Ta5W4Pt (P4/mmm)

The starting structure is a calculated one from the Alexandria database (agm006111961).

Structure relaxed by r2SCAN in a DFT program. Also run on that structure: the hybrid HSE06. Relaxed separately: PBEsol and the machine-learned potential MACE-MPA-0.

Computing times, on virtual CPUs of a shared AMD EPYC server
Method | k-points | One run
r2SCAN | 10×10×2 | 73 s on 1 CPU
PBEsol | 10×10×2 | 49 s on 1 CPU
HSE06 | 10×10×2 | 93 s on 8 CPUs
HSE12 | 10×10×2 | 1.9 min on 8 CPUs
MACE-MPA-0 | n/a | under 1 s on 1 CPU
One run is the wall time to compute the 10-atom cell from scratch, at fixed geometry with those k-points, plus any analysis of its bands, orbitals and charges, which differs between methods.

HSE06 tends to make a metal's bands too wide and its moments too large, so a GGA is often nearer to measurement. The density of states is a broadened average over interpolated bands, and can be 20% or more from the value at the Fermi level itself.

Tetragonal, P4/mmm (No. 123), with a = 3.251 Å, c = 15.910 Å
Ta 1a (0, 0, 0), 2g (0, 0, 0.2015), 2g (0, 0, 0.3979)
W 2h (1/2, 1/2, 0.1005), 2h (1/2, 1/2, 0.3034)
Pt 1d (1/2, 1/2, 1/2)

Property | r2SCAN | HSE06 | PBEsol | MACE-MPA-0
Formation energy (eV/atom) | −0.194 | n/a | −0.179 | −0.186
Volume per atom (Å³) | 16.81 | n/a | 16.53 | 17.05
Bulk modulus (GPa) | n/a | n/a | 263 | 277
Density of states at E_F (states/eV per atom) | 0.65 | 0.52 | 0.70 | n/a
Shear modulus (GPa) | n/a | n/a | 81 | 92
Debye temperature from elasticity (K) | n/a | n/a | 276 | 296
Highest phonon at Γ (cm⁻¹) | n/a | n/a | 196 | 175

It has no band gap in r2SCAN, and the states at the Fermi level are mainly Ta d and W d. It has none in HSE06 or HSE12 either.

At 0 K, PBEsol finds no imaginary vibration at the zone centre, though MACE-MPA-0 finds it unstable, with imaginary vibration in a supercell of 40 atoms (down to 83i cm⁻¹).